Relaxed structures: Mo6GaSb

In Mo6GaSb, every Sb atom was replaced by P, As or Bi. Each began in the structure of Mo6GaSb, and the atoms and the lattice relaxed within its symmetry.

Mo6GaAs (Pm-3), held on the lattice of Mo6GaSb, relaxed in PBE (Quantum ESPRESSO):
{"group": "Pm-3", "cell": {"a": 5.039}, "sites": [["As", "1a", 0, 0, 0], ["Ga", "1b", 0.5, 0.5, 0.5], ["Mo", "6g", 0, 0.2503, 0.5]]}
